Relaxed structures: HfMoCN

In HfMoCN, every N atom was replaced by O, P or As. Each began in the structure of HfMoCN, and the atoms and the lattice relaxed within its symmetry.

HfMoCO (P3m1), held on the lattice of HfMoCN, relaxed in LDA (VASP):
{"group": "P3m1", "cell": {"a": 2.953, "c": 5.699}, "sites": [["C", "1a", 0, 0, 0.0172], ["Hf", "1b", "1/3", "2/3", 0.75], ["Mo", "1b", "1/3", "2/3", 0.2387], ["O", "1a", 0, 0, 0.4941]]}
